Relaxed structures: NbNI

A second layer was laid on a sheet of NbNI, in different stackings. The atoms and the in-plane lattice relaxed, and the threefold axis kept the layers from sliding.

A sheet of NbNI, relaxed in PBE+D3(BJ) (VASP):
6
Lattice="3.3528 0 0 -1.6764 2.9036 0 0 0 21.4403" pbc="T T F"
I 0 1.936 6.61
Nb 0 0 8.899
N 0 1.936 9.568
N 1.676 0.968 11.873
Nb 0 0 12.542
I 1.676 0.968 14.831

A sheet of NbNI, two layers, parallel, I over I, relaxed in PBE+D3(BJ) (VASP):
12
Lattice="3.35 0 0 -1.675 2.9012 0 0 0 32.8654" pbc="T T F"
I 0 0 6.27
Nb 1.675 0.967 8.557
N 0 0 9.23
N 0 1.934 11.542
Nb 1.675 0.967 12.212
I 0 1.934 14.498
I 0 1.934 18.367
Nb 0 0 20.653
N 0 1.934 21.324
N 1.675 0.967 23.636
Nb 0 0 24.309
I 1.675 0.967 26.596

A sheet of NbNI, two layers, parallel, I over Nb, relaxed in PBE+D3(BJ) (VASP):
12
Lattice="3.3496 0 0 -1.6748 2.9009 0 0 0 32.1654" pbc="T T F"
I 0 0 6.097
Nb 1.675 0.967 8.384
N 0 0 9.056
N 0 1.934 11.372
Nb 1.675 0.967 12.047
I 0 1.934 14.329
I 1.675 0.967 17.836
Nb 0 1.934 20.119
N 1.675 0.967 20.794
N 0 0 23.109
Nb 0 1.934 23.782
I 0 0 26.069

A sheet of NbNI, two layers, turned 180°, I over I, relaxed in PBE+D3(BJ) (VASP):
12
Lattice="3.3487 0 0 -1.6743 2.9001 0 0 0 32.8654" pbc="T T F"
I 0 0 6.272
Nb 1.674 0.967 8.558
N 0 0 9.233
N 0 1.933 11.553
Nb 1.674 0.967 12.227
I 0 1.933 14.511
I 0 1.933 18.354
Nb 1.674 0.967 20.638
N 0 1.933 21.313
N 0 0 23.632
Nb 1.674 0.967 24.307
I 0 0 26.593

A sheet of NbNI, two layers, turned 180°, I over N, relaxed in PBE+D3(BJ) (VASP):
12
Lattice="3.3498 0 0 -1.6749 2.901 0 0 0 32.1654" pbc="T T F"
I 0 0 6.088
Nb 1.675 0.967 8.374
N 0 0 9.049
N 0 1.934 11.368
Nb 1.675 0.967 12.037
I 0 1.934 14.324
I 0 0 17.846
Nb 0 1.934 20.129
N 0 0 20.802
N 1.675 0.967 23.114
Nb 0 1.934 23.787
I 1.675 0.967 26.074
